Relaxed structures: TaMo2C3

In TaMo2C3, every Ta atom was replaced by Ti, V or W. Each began in the structure of TaMo2C3, and the atoms and the lattice relaxed within its symmetry.

WMo2C3 (P-6m2), relaxed in PBE (GPAW):
{"group": "P-6m2", "cell": {"a": 2.917, "c": 16.987}, "sites": [["C", "1c", "1/3", "2/3", 0], ["C", "1d", "1/3", "2/3", 0.5], ["C", "2h", "1/3", "2/3", 0.1661], ["C", "2h", "1/3", "2/3", 0.3326], ["Mo", "2g", 0, 0, 0.083], ["Mo", "2g", 0, 0, 0.2492], ["W", "2g", 0, 0, 0.4161]]}

VMo2C3 (P-6m2), held on the lattice of TaMo2C3, spin-polarized, relaxed in PBE (GPAW):
{"group": "P-6m2", "cell": {"a": 2.958, "c": 17.078}, "sites": [["C", "1c", "1/3", "2/3", 0], ["C", "1d", "1/3", "2/3", 0.5], ["C", "2h", "1/3", "2/3", 0.1689], ["C", "2h", "1/3", "2/3", 0.3366], ["Mo", "2g", 0, 0, 0.0849], ["Mo", "2g", 0, 0, 0.255], ["V", "2g", 0, 0, 0.4206]]}
